Relaxed structures: TiP2S6

In TiP2S6, every Ti atom was replaced by Zr or Hf. Each began in the structure of TiP2S6, and the atoms and the lattice relaxed within its symmetry.

ZrP2S6 (Fdd2), relaxed in r2SCAN (VASP):
{"group": "Fdd2", "cell": {"a": 7.94, "b": 11.533, "c": 21.948}, "sites": [["P", "16b", 0.1082, 0.0619, 0.5622], ["S", "16b", 0.0107, 0.2228, 0.5714], ["S", "16b", 0.0118, 0.2213, 0.3831], ["S", "16b", 0.0242, 0.2773, 0.7321], ["Zr", "8a", 0, 0, 0.3998]]}

HfP2S6 (Fdd2), relaxed in r2SCAN (VASP):
{"group": "Fdd2", "cell": {"a": 7.971, "b": 11.431, "c": 21.668}, "sites": [["Hf", "8a", 0, 0, 0.3996], ["P", "16b", 0.1088, 0.0614, 0.5622], ["S", "16b", 0.0107, 0.221, 0.3844], ["S", "16b", 0.0144, 0.2247, 0.571], ["S", "16b", 0.0246, 0.2735, 0.7313]]}

HfP2S6 (Fdd2), relaxed in PBEsol (VASP):
{"group": "Fdd2", "cell": {"a": 7.896, "b": 11.453, "c": 21.55}, "sites": [["Hf", "8a", 0, 0, 0.3993], ["P", "16b", 0.1092, 0.0623, 0.5623], ["S", "16b", 0.0111, 0.2252, 0.5716], ["S", "16b", 0.0153, 0.2196, 0.3847], ["S", "16b", 0.0232, 0.2755, 0.7305]]}

ZrP2S6 (Fdd2), held on the lattice of TiP2S6, relaxed in r2SCAN (VASP):
{"group": "Fdd2", "cell": {"a": 7.897, "b": 11.253, "c": 21.136}, "sites": [["P", "16b", 0.1113, 0.0597, 0.5622], ["S", "16b", 0.0073, 0.227, 0.3875], ["S", "16b", 0.013, 0.2252, 0.5678], ["S", "16b", 0.0139, 0.2702, 0.7315], ["Zr", "8a", 0, 0, 0.3995]]}
